Relaxed structures: BiSb3Te6

In a sheet of BiSb3Te6, every Te atom was replaced by S or Se. Each began in the structure of BiSb3Te6, and the atoms and the in-plane lattice relaxed within its symmetry.

A sheet of BiSb3Te6, relaxed in PBE (Quantum ESPRESSO):
10
Lattice="4.3231 0 0 -2.1615 12.2347 0 0 0 16.4117" pbc="T T F"
Te 0 8.872 5.995
Bi 2.162 10.813 6.473
Te 2.162 1.332 6.671
Sb 0 3.743 7.09
Te 2.162 5.89 7.101
Sb 2.162 0.904 9.443
Te 2.162 10.979 9.457
Te 0 3.305 9.844
Sb 2.162 6.113 9.968
Te 0 8.02 10.199

A sheet of BiSb3Se6, relaxed in PBE (Quantum ESPRESSO) (doubtful):
10
Lattice="4.0263 0 0 -2.0131 10.658 0 0 0 16.6125" pbc="T T F"
Se 0 7.878 5.201
Bi 2.013 9.613 5.79
Se 2.013 1.512 6.835
Sb 0 3.641 7.641
Se 2.013 5.499 8.348
Se 2.013 9.23 8.522
Sb 2.013 0.432 9.188
Se 0 2.561 9.978
Sb 2.013 5.099 10.977
Se 0 6.777 11.465
